Trigonal AcFeO6Cl from first principles

This crystal was derived from AcFeO6I (P312) by replacing I by Cl.

How was it computed?
r2SCAN: meta-GGA DFT (VASP), gave the structure
PBEsol: plane-wave DFT (VASP), relaxed for itself
SevenNet-0: machine-learned potential, relaxed for itself

Computing times, on virtual CPUs of a shared Intel Xeon server
Method | k-points | One run
r2SCAN (VASP) | 6×6×6 | 2.7 min on 4 CPUs
PBEsol (VASP) | 6×6×6 | 2 min on 2 CPUs
rSCAN (VASP) | 6×6×6 | 8.1 min on 1 CPU
MGGAC (VASP) | 6×6×6 | 10 min on 1 CPU
HSE12 (VASP) | 4×4×3 | 8.1 min on 16 CPUs
HSE06 (VASP) | 6×6×6 | 21 min on 16 CPUs
SevenNet-0 | n/a | under 1 s on 1 CPU
One run is the wall time to compute the 9-atom cell from scratch, at fixed geometry with those k-points, plus any analysis of its bands, orbitals and charges, which differs between methods. HSE06 (VASP) takes its exact exchange from every second k-point along each axis.

A machine-learned potential finds that this structure, once disturbed, distorts and gains at least 87 meV per atom. r2SCAN often misses the gap of magnetic compounds like this one. The density of states is a broadened average over interpolated bands, and can be 20% or more from the value at the Fermi level itself. The spins were started parallel, and another order may lie lower. A review of the runs doubts the density of states from r2SCAN (VASP), rSCAN (VASP) and MGGAC (VASP), as the average over energy may be far from the value at the Fermi level itself, and can even change the other way.

Where are the atoms?
The crystal is trigonal (P312). Its primitive cell in JSON:
{"lattice_angstrom": [[5.016, 0.0, 0.0], [-2.508, 4.3439, 0.0], [0.0, 0.0, 5.3497]], "species": ["O", "O", "O", "O", "O", "O", "Fe", "Cl", "Ac"], "fractional": [[0.3257, 0.0494, 0.799], [0.9506, 0.2762, 0.799], [0.7238, 0.6743, 0.799], [0.9506, 0.6743, 0.201], [0.7238, 0.0494, 0.201], [0.3257, 0.2762, 0.201], [0.0, 0.0, 0.0], [0.6667, 0.3333, 0.0], [0.3333, 0.6667, 0.5]]}

What is known of its stability?
At 0 K, SevenNet-0 finds it unstable, with imaginary vibration at the zone centre (down to 179i cm⁻¹).

What does the calculation predict?
Property | Method and value
Formation energy (eV/atom) | r2SCAN gives −1.185, PBEsol gives −1.208
Spin moment per atom (μB) | r2SCAN gives 0.22, PBEsol gives 0.22
Volume per atom (Å³) | r2SCAN gives 12.95, PBEsol gives 12.72, SevenNet-0 gives 13.41
Density of states at E_F (states/eV per atom) | r2SCAN gives 0.25, PBEsol gives 0.38

It has no band gap in r2SCAN, and the states at the Fermi level are mainly Fe d and O p.